Orthorhombic W5HfSi9 from first principles

W5HfSi9 was modelled from W5GeSi9 (Fmm2; itself made from WSi2 by substitution) by replacing Ge by Hf.

Structure relaxed by PBE in the program VASP. Relaxed separately: the machine-learned potential PET-OMat-S.

Computing times, on virtual CPUs of a shared server
Method | k-points | One run
PBE (VASP) | 7×7×7 | 3.2 min on 6 CPUs
PET-OMat-S | n/a | under 1 s on 1 CPU
One run is the wall time to compute the 15-atom cell from scratch, at fixed geometry with those k-points, plus any analysis of its bands, orbitals and charges, which differs between methods.

The density of states is a broadened average over interpolated bands, and can be 20% or more from the value at the Fermi level itself.

The crystal is orthorhombic (Fmm2). Its primitive cell in POSCAR format:
W5HfSi9
1.0
0.4535 -2.267 4.0551
-0.4535 2.267 4.0551
-10.8524 -4.5287 0
Si Hf W
9 1 5
Direct
0.068 0.6658 0.5978
0.737 0.3354 0.5984
0.6658 0.068 0.4022
0.3354 0.737 0.4016
0.2596 0.4676 0.2081
0.9362 0.1354 0.1992
0.8544 0.8544 0
0.4676 0.2596 0.7919
0.1354 0.9362 0.8008
0.5283 0.5283 0
0.4013 0.9999 0.5986
0.9999 0.4013 0.4014
0.6009 0.8105 0.2096
0.1998 0.1998 0
0.8105 0.6009 0.7904

Method | Formation energy (eV/atom) | Volume per atom (Å³) | Bulk modulus (GPa) | Density of states within 0.4 eV of E_F (states/eV per atom)
PBE | −0.214 | 14.41 | n/a | 0.18
PET-OMat-S | −0.216 | 14.40 | 201 | n/a

It has no band gap in PBE, and the states at the Fermi level are mainly W d.

At 0 K, PET-OMat-S finds no imaginary vibration in a supercell of 60 atoms.